Ga4N3F3 (C2)

This crystal was derived from Al4N3F3 (C2; itself made from Al2O3 by substitution) by replacing Al by Ga.

PBEsol: plane-wave DFT (VASP), gave the structure
HSE06@PBE: hybrid DFT (GPAW), at the PBEsol geometry
SevenNet-0: machine-learned potential, relaxed for itself

Computing times, on virtual CPUs of a shared server
Method | k-points | One run
PBEsol (VASP) | 8×8×7 | not given
HSE06@PBE (GPAW) | 5×5×4 | 7.5 min on 4 CPUs
SevenNet-0 | n/a | under 1 s on 1 CPU
One run is the wall time to compute the 10-atom cell from scratch, at fixed geometry with those k-points, plus any analysis of its bands, orbitals and charges, which differs between methods.

In PBEsol, the valence edge lies off the points of symmetry and was only roughly located, which at times puts the hole mass 10% or more off.

{"space_group": "C2 (No. 5)", "abc_angstrom": [9.693, 4.813, 5.356], "angles": [90, 120.45, 90], "sites": [["N", "2a", 0, 0.0106, 0], ["N", "4c", 0.1387, 0.4249, 0.4943], ["F", "4c", 0.2047, 0.5541, 0.0606], ["F", "2b", 0, 0.9324, 0.5], ["Ga", "4c", 0.1505, 0.7797, 0.3391], ["Ga", "4c", 0.068, 0.2699, 0.7898]]}

Property | Method and value
Band gap (eV) | PBEsol gives 1.29, HSE06@PBE gives 2.59
Formation energy (eV/atom) | PBEsol gives −1.179, SevenNet-0 gives −1.080
Volume per atom (Å³) | PBEsol gives 10.77, SevenNet-0 gives 11.10
Harmonic-mean electron mass (m_e) | PBEsol gives 0.200
Harmonic-mean hole mass (m_e) | PBEsol gives 1.20

In PBEsol the gap is indirect; the valence edge is mainly N p; the conduction edge is mainly Ga s and N s.

At 0 K, SevenNet-0 finds it unstable against strain.